Relaxed structures: Zr2Ta2C3

Hydrostatic pressure was applied to Zr2Ta2C3. The atoms and the lattice relaxed at each pressure.

Zr2Ta2C3 (C2/m), at 1.5 GPa, relaxed in r2SCAN (VASP):
{"group": "C2/m", "cell": {"a": 10.951, "b": 3.252, "c": 5.515, "beta": 104.48}, "sites": [["C", "2a", 0, 0, 0], ["C", "4i", 0.2488, 0.5, 0.2549], ["Ta", "4i", 0.1392, 0, 0.3536], ["Zr", "4i", 0.1191, 0.5, 0.8574]]}

Zr2Ta2C3 (C2/m), at 1.5 GPa, relaxed in PBEsol (VASP):
{"group": "C2/m", "cell": {"a": 10.843, "b": 3.228, "c": 5.478, "beta": 104.01}, "sites": [["C", "2a", 0, 0, 0], ["C", "4i", 0.2485, 0.5, 0.2548], ["Ta", "4i", 0.1386, 0, 0.3552], ["Zr", "4i", 0.1196, 0.5, 0.8598]]}

Zr2Ta2C3 (C2/m), at 3 GPa, relaxed in r2SCAN (VASP):
{"group": "C2/m", "cell": {"a": 10.924, "b": 3.245, "c": 5.502, "beta": 104.43}, "sites": [["C", "2a", 0, 0, 0], ["C", "4i", 0.2486, 0.5, 0.2547], ["Ta", "4i", 0.139, 0, 0.354], ["Zr", "4i", 0.1191, 0.5, 0.8571]]}

Zr2Ta2C3 (C2/m), at 3 GPa, relaxed in PBEsol (VASP):
{"group": "C2/m", "cell": {"a": 10.816, "b": 3.222, "c": 5.466, "beta": 103.95}, "sites": [["C", "2a", 0, 0, 0], ["C", "4i", 0.2484, 0.5, 0.2546], ["Ta", "4i", 0.1383, 0, 0.3557], ["Zr", "4i", 0.1196, 0.5, 0.8595]]}

Zr2Ta2C3 (C2/m), at 4.5 GPa, relaxed in r2SCAN (VASP):
{"group": "C2/m", "cell": {"a": 10.898, "b": 3.238, "c": 5.49, "beta": 104.37}, "sites": [["C", "2a", 0, 0, 0], ["C", "4i", 0.2485, 0.5, 0.2546], ["Ta", "4i", 0.1387, 0, 0.3544], ["Zr", "4i", 0.119, 0.5, 0.8569]]}

Zr2Ta2C3 (C2/m), at 4.5 GPa, relaxed in PBEsol (VASP):
{"group": "C2/m", "cell": {"a": 10.783, "b": 3.216, "c": 5.454, "beta": 103.84}, "sites": [["C", "2a", 0, 0, 0], ["C", "4i", 0.2482, 0.5, 0.2546], ["Ta", "4i", 0.1378, 0, 0.3564], ["Zr", "4i", 0.1197, 0.5, 0.8596]]}
